Relaxed structures: Tl5Ga3

In Tl5Ga3, every Tl atom was replaced by Al, Zn or Cd. Each began in the structure of Tl5Ga3, and the atoms and the lattice relaxed within its symmetry.

Tl5Ga3 (C2/m), unstable to distortion according to a learned potential, relaxed in PBEsol (GPAW):
{"group": "C2/m", "cell": {"a": 11.731, "b": 6.305, "c": 6.24, "beta": 121.4}, "sites": [["Ga", "2c", 0, 0, 0.5], ["Ga", "4e", 0.25, 0.25, 0], ["Tl", "2a", 0, 0, 0], ["Tl", "2b", 0, 0.5, 0], ["Tl", "2d", 0, 0.5, 0.5], ["Tl", "4f", 0.25, 0.25, 0.5]]}

Cd5Ga3 (C2/m), held on the lattice of Tl5Ga3, relaxed in PBEsol (GPAW):
{"group": "C2/m", "cell": {"a": 11.732, "b": 6.305, "c": 6.241, "beta": 121.41}, "sites": [["Cd", "2a", 0, 0, 0], ["Cd", "2b", 0, 0.5, 0], ["Cd", "2d", 0, 0.5, 0.5], ["Cd", "4f", 0.25, 0.25, 0.5], ["Ga", "2c", 0, 0, 0.5], ["Ga", "4e", 0.25, 0.25, 0]]}
